Relaxed structures: Y2GaSn2

Superlattices of Y2GaSn2 and Y2AlSn2 were built with (100) interfaces. Each has n planes of Ga and then n of Al, and n was varied. Indices refer to the conventional cell of the ordered crystal (Immm). Each stands free: its atoms and lattice relaxed, so the two kinds of layer share one in-plane lattice. The two pure crystals are given unstrained, in the same structure.

Y2GaSn2 (Immm), relaxed in PBEsol:
{"group": "Immm", "cell": {"a": 4.037, "b": 6.874, "c": 8.894}, "sites": [["Ga", "2b", 0, 0.5, 0.5], ["Sn", "4g", 0, 0.2887, 0], ["Y", "4i", 0, 0, 0.2723]]}

Y4AlGaSn4 (Pmmm), 1 + 1 superlattice, relaxed in PBEsol:
{"group": "Pmmm", "cell": {"a": 4.152, "b": 6.701, "c": 8.882}, "sites": [["Al", "1g", 0, 0.5, 0.5], ["Ga", "1b", 0.5, 0, 0], ["Sn", "2m", 0, 0.2854, 0], ["Sn", "2p", 0.5, 0.2161, 0.5], ["Y", "2q", 0, 0, 0.2784], ["Y", "2t", 0.5, 0.5, 0.2206]]}

Y4AlGaSn4 (Pmmn), 2 + 2 superlattice, relaxed in PBEsol:
{"group": "Pmmn", "origin": 2, "cell": {"a": 6.697, "b": 8.884, "c": 8.305}, "sites": [["Al", "2a", 0.25, 0.25, 0.8755], ["Ga", "2a", 0.25, 0.25, 0.3745], ["Sn", "4f", 0.0339, 0.75, 0.3742], ["Sn", "4f", 0.0353, 0.75, 0.8758], ["Y", "4e", 0.25, 0.5284, 0.1269], ["Y", "4e", 0.25, 0.5293, 0.6232]]}

Y2AlSn2 (Immm), relaxed in r2SCAN:
{"group": "Immm", "cell": {"a": 4.25, "b": 6.642, "c": 9.011}, "sites": [["Al", "2b", 0, 0.5, 0.5], ["Sn", "4g", 0, 0.2805, 0], ["Y", "4i", 0, 0, 0.2834]]}

Y2AlSn2 (Immm), relaxed in PBEsol:
{"group": "Immm", "cell": {"a": 4.21, "b": 6.578, "c": 8.915}, "sites": [["Al", "2b", 0, 0.5, 0.5], ["Sn", "4g", 0, 0.281, 0], ["Y", "4i", 0, 0, 0.2835]]}
